Computed properties of Ag2CuZn (Fm-3m)

This crystal was modelled from Pt2CuHg (Fm-3m; itself made from Pt2CuZn by substitution) by replacing Hg by Zn, then replacing Pt by Ag.

PBEsol: plane-wave DFT (VASP), gave the structure
PET-OMat-S: machine-learned potential, relaxed for itself

Computing times, on virtual CPUs of a shared server
Method | k-points | One run
PBEsol (VASP) | 12×12×12 | not given
r2SCAN (GPAW) | 12×12×12 | 5 min on 2 CPUs
PET-OMat-S | n/a | under 1 s on 1 CPU
One run is the wall time to compute the 4-atom cell from scratch, at fixed geometry with those k-points, plus any analysis of its bands, orbitals and charges, which differs between methods.

A machine-learned potential finds that this structure, once disturbed, distorts and gains at least 18 meV per atom. The density of states is a broadened average over interpolated bands, and can be 20% or more from the value at the Fermi level itself. The Fermi velocity is from interpolated bands, which at times puts it 10 to 20% too low.

Property | PBEsol | PET-OMat-S
Formation energy (eV/atom) | 0.010 | 0.013
Volume per atom (Å³) | 14.55 | 15.44
Density of states at E_F (states/eV per atom) | 0.28 | n/a
Highest phonon at Γ (cm⁻¹) | 182 | 165
Mean Fermi velocity (10⁵ m/s) | 12.8 | n/a

It has no band gap in PBEsol.

At 0 K, PBEsol finds no imaginary vibration at the zone centre, though PET-OMat-S finds almost no stiffness against one strain.

The crystal is cubic (Fm-3m). Its primitive cell in extended XYZ format, in Å:
4
Lattice="0 3.0758 3.0758 3.0758 0 3.0758 3.0758 3.0758 0" pbc="T T T"
Cu 0 0 0
Ag 4.614 4.614 4.614
Ag 1.538 1.538 1.538
Zn 3.076 3.076 3.076